Relaxed structures: Fe3Pt

In Fe3Pt, every Pt atom was replaced by Mn or Co. Each began in the structure of Fe3Pt, and the atoms and the lattice relaxed within its symmetry.

Fe3Co (Pm-3m), spin-polarized, relaxed in PBE (GPAW):
{"group": "Pm-3m", "cell": {"a": 3.611}, "sites": [["Co", "1b", 0.5, 0.5, 0.5], ["Fe", "3d", 0, 0, 0.5]]}

Fe3Co (Pm-3m), held on the lattice of Fe3Pt, spin-polarized, relaxed in PBE (GPAW):
{"group": "Pm-3m", "cell": {"a": 3.744}, "sites": [["Co", "1b", 0.5, 0.5, 0.5], ["Fe", "3d", 0, 0, 0.5]]}
